Trigonal CrFeCl3Br3 from first principles

The starting structure is that of FeCl3 (R-3), with 1/2 of the Cl replaced by Br and 1/2 of the Fe replaced by Cr in one ordered arrangement.

Method
The geometry is from rev-vdW-DF2 (VASP, 500 eV cutoff) under symmetry constraints. Single-point runs followed with r2SCAN+rVV10 (VASP).

Computing times, on virtual CPUs of a shared server
Method | k-points | One run
rev-vdW-DF2 (VASP) | 7×7×7 | 2.8 min on 16 CPUs
r2SCAN+rVV10 (VASP) | 7×7×7 | 6.5 min on 16 CPUs
One run is the wall time to compute the 8-atom cell from scratch, at fixed geometry with those k-points, plus any analysis of its bands, orbitals and charges, which differs between methods.

The formation energy's elemental references include the Br2 molecule. Bulk CrFeCl3Br3 was computed with one antiparallel order, which can lower its symmetry. At its relaxed geometry under rev-vdW-DF2, the parallel order ends about 80 meV per magnetic atom higher, and no other order was tried.

Properties
Property | rev-vdW-DF2 | r2SCAN+rVV10
Band gap (eV) | 0.39 | 1.11
Formation energy (eV/atom) | −0.956 | n/a
Spin moment per atom (μB) | 0.25 | 0.25
Volume per atom (Å³) | 24.54 | n/a
Harmonic-mean electron mass (m_e) | 3.048 | n/a

In rev-vdW-DF2 the valence edge is mainly Cr d and Br p; the conduction edge is mainly Fe d.

Structure
The crystal is trigonal (R3). Its primitive cell in POSCAR format:
CrFeCl3Br3
1.0
3.1033 1.7917 5.8841
-3.1033 1.7917 5.8841
0 -3.5833 5.8841
Cl Cr Fe Br
3 1 1 3
Direct
0.9312 0.5507 0.2849
0.2849 0.9312 0.5507
0.5507 0.2849 0.9312
0.3308 0.3308 0.3308
0.6624 0.6624 0.6624
0.4218 0.7327 0.0854
0.7327 0.0854 0.4218
0.0854 0.4218 0.7327

Cr has 3 Br at 2.48 and 3 Cl at 2.34 Å; Fe has 3 Br at 2.54 and 3 Cl at 2.40 Å.